Relaxed structures: BaAg10Zn2

One point defect at a time was put into BaAg10Zn2: Zn vacancy; H interstitial. The perfect cell has 26 atoms. Its lattice was held, and the atoms relaxed.

BaAg10Zn2 (P-1), relaxed in r2SCAN:
{"group": "P-1", "cell": {"a": 5.401, "b": 7.061, "c": 7.532, "alpha": 82.31, "beta": 69.31, "gamma": 67.95}, "sites": [["Ag", "1c", 0, 0.5, 0], ["Ag", "1e", 0.5, 0.5, 0], ["Ag", "2i", 0.0024, 0.3507, 0.6444], ["Ag", "2i", 0.2684, 0.2241, 0.243], ["Ag", "2i", 0.349, 0.6493, 0.6442], ["Ag", "2i", 0.4909, 0.7758, 0.243], ["Ba", "1a", 0, 0, 0], ["Zn", "1b", 0, 0, 0.5], ["Zn", "1f", 0.5, 0, 0.5]]}

BaAg10Zn2 (P-1), relaxed in PBEsol:
{"group": "P-1", "cell": {"a": 5.357, "b": 6.984, "c": 7.403, "alpha": 82.23, "beta": 69.12, "gamma": 67.87}, "sites": [["Ag", "1c", 0, 0.5, 0], ["Ag", "1e", 0.5, 0.5, 0], ["Ag", "2i", 0.002, 0.3506, 0.6447], ["Ag", "2i", 0.2701, 0.2229, 0.2405], ["Ag", "2i", 0.3488, 0.6493, 0.6445], ["Ag", "2i", 0.4917, 0.7771, 0.2405], ["Ba", "1a", 0, 0, 0], ["Zn", "1b", 0, 0, 0.5], ["Zn", "1f", 0.5, 0, 0.5]]}

A neutral Zn vacancy in BaAg10Zn2 (P-1), 26-atom cell, relaxed in r2SCAN:
25
Lattice="2.7252 6.5555 -0.0122 -2.7195 -0.0154 7.054 8.0762 -6.514 -0.0177" pbc="T T T"
Ag 6.738 -3.247 -0.016
Ag 9.429 -3.198 -0.023
Ba 5.457 0.01 0
Ag 4.063 3.288 -0.014
Ag 2.707 -1.439 1.685
Ag 2.69 1.478 1.694
Ag 8.06 -1.434 1.792
Ag 8.073 1.465 1.779
Ag 5.377 -2.307 2.484
Ag -0.015 2.293 2.511
Ag 5.385 2.329 2.479
Ag 2.744 4.267 2.498
Zn 1.341 0.003 3.52
Zn 4.075 0.027 3.486
Zn 9.408 0.02 3.524
Ag 5.38 -4.202 4.538
Ag 2.696 -2.288 4.528
Ag 2.662 2.293 4.529
Ag 0.022 4.231 4.548
Ag 5.41 -1.418 5.23
Ag 5.422 1.481 5.217
Ag -0.008 -1.473 5.345
Ag -0.025 1.444 5.354
Ba 8.026 0.037 7.009
Ag 4.053 3.244 7.032

A neutral Zn vacancy in BaAg10Zn2 (P-1), 26-atom cell, relaxed in PBEsol:
25
Lattice="2.7021 6.4794 -0.0116 -2.6984 -0.014 6.9244 8.0113 -6.4399 -0.0193" pbc="T T T"
Ag 6.684 -3.21 -0.017
Ag 9.354 -3.166 -0.022
Ba 5.405 0.012 0.003
Ag 4.029 3.25 -0.014
Ag 2.684 -1.42 1.641
Ag 7.994 -1.411 1.731
Ag 8.011 1.446 1.716
Ag 2.669 1.454 1.651
Ag 7.995 -4.176 2.441
Ag 5.342 -2.276 2.438
Ag 5.352 2.3 2.435
Ag 2.713 4.219 2.449
Zn 4.061 0.025 3.413
Zn 1.329 0.003 3.454
Zn 9.311 0.02 3.466
Ag 2.675 -2.258 4.448
Ag 2.647 2.266 4.448
Ag 5.328 -4.158 4.451
Ag 0.009 4.185 4.462
Ag 5.378 1.457 5.148
Ag 5.361 -1.401 5.162
Ag -0.011 -1.449 5.258
Ag -0.025 1.426 5.268
Ba 7.966 0.033 6.875
Ag 4.018 3.211 6.9

A neutral H interstitial in BaAg10Zn2 (P-1), 26-atom cell, relaxed in r2SCAN:
27
Lattice="2.7252 6.5555 -0.0122 -2.7195 -0.0154 7.054 8.0762 -6.514 -0.0177" pbc="T T T"
Ag 6.759 -3.275 -0.002
Ba 5.394 0 -0.001
H 2.719 0.568 -0.007
Ag 1.378 3.323 0.002
Ag 8.105 -1.459 1.712
Ag 2.717 1.45 1.683
Ag 8.115 1.473 1.681
Ag 2.733 -1.525 1.769
Ag 5.43 -2.296 2.487
Ag 0.024 2.264 2.534
Ag 5.413 2.279 2.505
Ag 2.751 4.234 2.461
Zn 1.352 -0.019 3.511
Zn 4.051 0.002 3.537
Zn 6.759 0.01 3.512
Zn 1.389 6.528 3.487
Ag 5.372 -4.245 4.522
Ag 8.075 -2.287 4.529
Ag 2.677 2.259 4.491
Ag 2.708 -2.314 4.566
Ag 0.005 -1.541 5.259
Ag 5.383 -1.467 5.316
Ag -0.008 1.439 5.347
Ag 5.401 1.458 5.336
Ba -2.678 -0.025 7.036
Ag 1.366 3.311 7.025
Ag 4.055 3.252 7.027

A neutral H interstitial in BaAg10Zn2 (P-1), 26-atom cell, relaxed in PBEsol:
27
Lattice="2.7021 6.4794 -0.0116 -2.6984 -0.014 6.9244 8.0113 -6.4399 -0.0193" pbc="T T T"
Ag 6.7 -3.214 -0.015
Ba 5.408 0.017 -0.005
Ag 1.362 3.281 0.013
Ag 4.046 3.255 -0.014
Ag 2.705 -1.411 1.611
Ag 2.689 1.439 1.614
Ag 8.037 -1.44 1.685
Ag 8.058 1.472 1.661
Ag 5.348 -2.253 2.438
Ag 5.37 2.306 2.423
Ag 0.029 2.237 2.487
Ag 2.755 4.206 2.456
Zn 6.702 0.021 3.442
Zn -1.319 -0.029 3.452
Zn 1.346 0.001 3.452
Zn 4.008 0.032 3.457
Ag 2.664 -2.239 4.432
Ag 2.634 2.272 4.434
Ag 5.356 -4.185 4.453
Ag 0.018 4.171 4.479
Ag 5.342 -1.432 5.217
Ag 5.364 1.479 5.2
Ag 0.003 -1.446 5.279
Ag -0.013 1.404 5.315
Ba 7.995 0.023 6.884
H -0.004 0.069 6.895
Ag 4.029 3.207 6.887
